Relaxed structures: MgHgZnTe3

The Mg and Hg atoms of MgHgZnTe3 were arranged in different patterns on the sites that they share. All patterns used one cell of 24 atoms with 8 of these sites, and the atoms and the lattice relaxed.

MgHgZnTe3 (P3m1), P3m1 order with 33% unlike pairs, relaxed in PBEsol:
{"group": "P3m1", "cell": {"a": 4.487, "c": 10.969}, "sites": [["Hg", "1b", "1/3", "2/3", 0.5035], ["Mg", "1c", "2/3", "1/3", 0.1611], ["Te", "1a", 0, 0, 0.5963], ["Te", "1b", "1/3", "2/3", 0.2476], ["Te", "1c", "2/3", "1/3", 0.9058], ["Zn", "1a", 0, 0, 0.8357]]}

MgHgZnTe3 (Pm), relaxed in PBEsol:
{"group": "Pm", "cell": {"a": 7.715, "b": 4.483, "c": 11.043, "beta": 90.28}, "sites": [["Hg", "1b", 0.3337, 0.5, 0.1576], ["Hg", "1b", 0.9978, 0.5, 0.5051], ["Mg", "1a", 0.501, 0, 0.5031], ["Mg", "1a", 0.8355, 0, 0.1589], ["Te", "1a", 0.17, 0, 0.5967], ["Te", "1a", 0.505, 0, 0.2524], ["Te", "1a", 0.8333, 0, 0.906], ["Te", "1b", 0.333, 0.5, 0.904], ["Te", "1b", 0.6606, 0.5, 0.5965], ["Te", "1b", 0.9969, 0.5, 0.2507], ["Zn", "1a", 0.1654, 0, 0.8345], ["Zn", "1b", 0.6677, 0.5, 0.8345]]}

MgHgZnTe3 (P3m1), P3m1 order with 50% unlike pairs, relaxed in PBEsol:
{"group": "P3m1", "cell": {"a": 8.948, "c": 11.022}, "sites": [["Hg", "1b", "1/3", "2/3", 0.1563], ["Hg", "3d", 0.1672, 0.3345, 0.5045], ["Mg", "1c", "2/3", "1/3", 0.5006], ["Mg", "3d", 0.3346, 0.1673, 0.1603], ["Te", "1a", 0, 0, 0.598], ["Te", "1b", "1/3", "2/3", 0.9019], ["Te", "1c", "2/3", "1/3", 0.2498], ["Te", "3d", 0.1651, 0.3302, 0.2501], ["Te", "3d", 0.3333, 0.1666, 0.9066], ["Te", "3d", 0.5024, 0.0047, 0.5964], ["Zn", "1a", 0, 0, 0.8359], ["Zn", "3d", 0.5006, 0.0011, 0.8347]]}
